Relaxed structures: CsSnBiBr6

In CsSnBiBr6, a fraction x of the Br atoms was replaced by I. Every composition used one cell of 18 atoms with 12 of these sites, and the atoms and the lattice relaxed.

CsSnBiBr6 (P-31c), relaxed in PBEsol (GPAW):
{"group": "P-31c", "cell": {"a": 7.517, "c": 15.73}, "sites": [["Bi", "2d", "1/3", "2/3", 0.75], ["Br", "12i", 0.0102, 0.3806, 0.6416], ["Cs", "2b", 0, 0, 0], ["Sn", "2c", "1/3", "2/3", 0.25]]}
